Relaxed structures: TaMoSe2S2

In a sheet of TaMoSe2S2, every Mo atom was replaced by Sn or W. Each began in the structure of TaMoSe2S2, and the atoms and the in-plane lattice relaxed within its symmetry.

A sheet of TaSnSe2S2, unstable to distortion according to a learned potential, relaxed in r2SCAN (VASP):
6
Lattice="6.603 0 0 0 3.5601 0 0 0 16.4556" pbc="T T F"
S 1.653 1.78 6.571
Se 4.356 0 6.803
Sn 0.23 0 7.835
Ta 3.243 1.78 8.514
Se 0.93 1.78 9.756
S 3.894 0 9.957

A sheet of TaSnSe2S2, unstable to distortion according to a learned potential, relaxed in PBEsol (VASP):
6
Lattice="6.4817 0 0 0 3.5255 0 0 0 16.4556" pbc="T T F"
S 1.629 1.763 6.573
Se 4.211 0 6.779
Sn 0.19 0 7.841
Ta 3.184 1.763 8.524
Se 0.923 1.763 9.776
S 3.906 0 9.942

A sheet of TaWSe2S2, relaxed in r2SCAN (VASP):
6
Lattice="5.7777 0 0 0 3.3359 0 0 0 16.4349" pbc="T T F"
Se 3.875 0 6.5
S 0.941 1.668 6.763
W 5.756 0 8.238
Ta 2.92 1.668 8.223
S 3.867 0 9.727
Se 0.937 1.668 9.921
